Relaxed structures: K2PdF6

In K2PdF6, one Pd atom in 6 was replaced by Ni, Cu or Ag. All runs used one cell of 54 atoms, in which the atoms and the lattice relaxed.

K2PdF6 (P-3m1), relaxed in HSE06:
{"group": "P-3m1", "cell": {"a": 5.781, "c": 4.744}, "sites": [["F", "6i", 0.1589, 0.3177, 0.2204], ["K", "2d", "1/3", "2/3", 0.7157], ["Pd", "1a", 0, 0, 0]]}

Ni substituting for Pd in K2PdF6 (P-3m1), 1 in 6, relaxed in r2SCAN:
{"group": "P-31m", "cell": {"a": 9.838, "c": 9.241}, "sites": [["F", "6k", 0, 0.1501, 0.1079], ["F", "6k", 0, 0.1634, 0.613], ["F", "12l", 0.1699, 0.5029, 0.113], ["F", "12l", 0.1702, 0.5035, 0.6134], ["K", "6k", 0, 0.3293, 0.8594], ["K", "6k", 0, 0.3333, 0.3573], ["Ni", "1a", 0, 0, 0], ["Pd", "1b", 0, 0, 0.5], ["Pd", "2c", "1/3", "2/3", 0], ["Pd", "2d", "1/3", "2/3", 0.5]]}

Ni substituting for Pd in K2PdF6 (P-3m1), 1 in 6, relaxed in PBEsol:
{"group": "P-31m", "cell": {"a": 9.859, "c": 9.367}, "sites": [["F", "6k", 0, 0.1503, 0.1066], ["F", "6k", 0, 0.1629, 0.6117], ["F", "12l", 0.1704, 0.5034, 0.1116], ["F", "12l", 0.1706, 0.5039, 0.6119], ["K", "6k", 0, 0.3288, 0.8623], ["K", "6k", 0, 0.334, 0.3606], ["Ni", "1a", 0, 0, 0], ["Pd", "1b", 0, 0, 0.5], ["Pd", "2c", "1/3", "2/3", 0], ["Pd", "2d", "1/3", "2/3", 0.5]]}

Ni substituting for Pd in K2PdF6 (P-3m1), 1 in 6, relaxed in r2SCAN+rVV10:
{"group": "P-31m", "cell": {"a": 9.752, "c": 9.097}, "sites": [["F", "6k", 0, 0.1513, 0.1094], ["F", "6k", 0, 0.1648, 0.6143], ["F", "12l", 0.1684, 0.5015, 0.1143], ["F", "12l", 0.1688, 0.5021, 0.6148], ["K", "6k", 0, 0.3298, 0.8597], ["K", "6k", 0, 0.3329, 0.3574], ["Ni", "1a", 0, 0, 0], ["Pd", "1b", 0, 0, 0.5], ["Pd", "2c", "1/3", "2/3", 0], ["Pd", "2d", "1/3", "2/3", 0.5]]}

Ni substituting for Pd in K2PdF6 (P-3m1), 1 in 6, relaxed in HSE06:
{"group": "P-31m", "cell": {"a": 9.965, "c": 9.497}, "sites": [["F", "6k", 0, 0.1472, 0.1047], ["F", "6k", 0, 0.1595, 0.6102], ["F", "12l", 0.1738, 0.5068, 0.11], ["F", "12l", 0.174, 0.5072, 0.6103], ["K", "6k", 0, 0.3286, 0.8591], ["K", "6k", 0, 0.3342, 0.3573], ["Ni", "1a", 0, 0, 0], ["Pd", "1b", 0, 0, 0.5], ["Pd", "2c", "1/3", "2/3", 0], ["Pd", "2d", "1/3", "2/3", 0.5]]}

Cu substituting for Pd in K2PdF6 (P-3m1), 1 in 6, spin-polarized, relaxed in r2SCAN:
{"group": "P-31m", "cell": {"a": 9.849, "c": 9.238}, "sites": [["Cu", "1a", 0, 0, 0], ["F", "6k", 0, 0.1551, 0.1102], ["F", "6k", 0, 0.1632, 0.6127], ["F", "12l", 0.1703, 0.5036, 0.1132], ["F", "12l", 0.1704, 0.5037, 0.6135], ["K", "6k", 0, 0.328, 0.8604], ["K", "6k", 0, 0.3334, 0.3563], ["Pd", "1b", 0, 0, 0.5], ["Pd", "2c", "1/3", "2/3", 0], ["Pd", "2d", "1/3", "2/3", 0.5]]}

Cu substituting for Pd in K2PdF6 (P-3m1), 1 in 6, spin-polarized, relaxed in PBEsol:
{"group": "P-31m", "cell": {"a": 9.87, "c": 9.359}, "sites": [["Cu", "1a", 0, 0, 0], ["F", "6k", 0, 0.1558, 0.1092], ["F", "6k", 0, 0.1627, 0.6114], ["F", "12l", 0.1708, 0.5041, 0.1119], ["F", "12l", 0.171, 0.5043, 0.612], ["K", "6k", 0, 0.3264, 0.8638], ["K", "6k", 0, 0.3337, 0.3585], ["Pd", "1b", 0, 0, 0.5], ["Pd", "2c", "1/3", "2/3", 0], ["Pd", "2d", "1/3", "2/3", 0.5]]}

Cu substituting for Pd in K2PdF6 (P-3m1), 1 in 6, spin-polarized, relaxed in r2SCAN+rVV10:
{"group": "P-31m", "cell": {"a": 9.763, "c": 9.096}, "sites": [["Cu", "1a", 0, 0, 0], ["F", "6k", 0, 0.1564, 0.1117], ["F", "6k", 0, 0.1647, 0.6139], ["F", "12l", 0.1689, 0.5022, 0.1146], ["F", "12l", 0.169, 0.5024, 0.6149], ["K", "6k", 0, 0.3285, 0.8606], ["K", "6k", 0, 0.3328, 0.3567], ["Pd", "1b", 0, 0, 0.5], ["Pd", "2c", "1/3", "2/3", 0], ["Pd", "2d", "1/3", "2/3", 0.5]]}

Ag substituting for Pd in K2PdF6 (P-3m1), 1 in 6, spin-polarized, relaxed in r2SCAN:
{"group": "P-31m", "cell": {"a": 9.909, "c": 9.233}, "sites": [["Ag", "1a", 0, 0, 0], ["F", "6k", 0, 0.1623, 0.6133], ["F", "6k", 0, 0.1685, 0.1149], ["F", "12l", 0.1709, 0.5042, 0.613], ["F", "12l", 0.171, 0.5045, 0.1133], ["K", "6k", 0, 0.3338, 0.3591], ["K", "6k", 0, 0.3344, 0.8582], ["Pd", "1b", 0, 0, 0.5], ["Pd", "2c", "1/3", "2/3", 0], ["Pd", "2d", "1/3", "2/3", 0.5]]}

Ag substituting for Pd in K2PdF6 (P-3m1), 1 in 6, spin-polarized, relaxed in PBEsol:
{"group": "P-31m", "cell": {"a": 9.93, "c": 9.347}, "sites": [["Ag", "1a", 0, 0, 0], ["F", "6k", 0, 0.1618, 0.6119], ["F", "6k", 0, 0.1683, 0.1136], ["F", "12l", 0.1713, 0.5047, 0.6117], ["F", "12l", 0.1714, 0.5049, 0.1119], ["K", "6k", 0, 0.3336, 0.3615], ["K", "6k", 0, 0.3345, 0.8608], ["Pd", "1b", 0, 0, 0.5], ["Pd", "2c", "1/3", "2/3", 0], ["Pd", "2d", "1/3", "2/3", 0.5]]}

Ag substituting for Pd in K2PdF6 (P-3m1), 1 in 6, spin-polarized, relaxed in r2SCAN+rVV10:
{"group": "P-31m", "cell": {"a": 9.822, "c": 9.092}, "sites": [["Ag", "1a", 0, 0, 0], ["F", "6k", 0, 0.1637, 0.6147], ["F", "6k", 0, 0.1699, 0.1161], ["F", "12l", 0.1695, 0.5028, 0.6144], ["F", "12l", 0.1696, 0.5031, 0.1147], ["K", "6k", 0, 0.3339, 0.3597], ["K", "6k", 0, 0.3344, 0.8585], ["Pd", "1b", 0, 0, 0.5], ["Pd", "2c", "1/3", "2/3", 0], ["Pd", "2d", "1/3", "2/3", 0.5]]}
